Crystal record: ZnHgBiBr (R3m)

This crystal was built from CdHgAsBr (R3m; itself made from CdTe by substitution) by replacing Cd by Zn, then replacing As by Bi.

How was it computed?
The DFT code relaxed the cell in PBEsol, with the DFT code's soft PAW datasets, plane waves to 420 eV, Gaussian smearing of 0.1 eV. A copy was also relaxed with the machine-learned potential PET-MAD-S 1.6 and r2SCAN.

Computing times, on virtual CPUs of a shared Intel Xeon (Granite Rapids) server
Method | k-points | One run
PBEsol | 10×10×10 | 3.3 min on 1 CPU
r2SCAN | 10×10×10 | 2.3 min on 1 CPU
HSE06 | 6×6×6 | 1.9 min on 4 CPUs
PET-MAD-S 1.6 | n/a | under 1 s on 1 CPU
One run is the wall time to compute the 4-atom cell from scratch, at fixed geometry with those k-points, plus any analysis of its bands, orbitals and charges, which differs between methods.

The density of states is a broadened average over interpolated bands, and can be 20% or more from the value at the Fermi level itself. The formation energy's elemental references include the Br2 molecule. The Fermi velocity is from interpolated bands, which at times puts it 10 to 20% too low.

What does the calculation predict?
Formation energy (eV/atom): PBEsol gives −0.130, PET-MAD-S 1.6 gives −0.236, r2SCAN gives −0.218
Volume per atom (Å³): PBEsol gives 32.69, PET-MAD-S 1.6 gives 33.51, r2SCAN gives 33.78
Bulk modulus (GPa): PET-MAD-S 1.6 gives 30
Density of states at E_F (states/eV per atom): PBEsol gives 0.17, r2SCAN gives 0.14
Highest phonon at Γ (cm⁻¹): PBEsol gives 181, PET-MAD-S 1.6 gives 189
Mean Fermi velocity (10⁵ m/s): PBEsol gives 3.9

It has no band gap in PBEsol.

What is known of its stability?
At 0 K, PBEsol finds no imaginary vibration at the zone centre.

Where are the atoms?
The crystal is trigonal (R3m). Its primitive cell in extended XYZ format, in Å:
4
Lattice="0 3.9643 -2.2888 0 0 -4.5776 -7.2062 -1.3214 2.2888" pbc="T T T"
Bi -0.586 1.321 -2.289
Br -4.814 2.643 -4.578
Zn -0.255 0 0
Hg -3.352 1.321 -2.289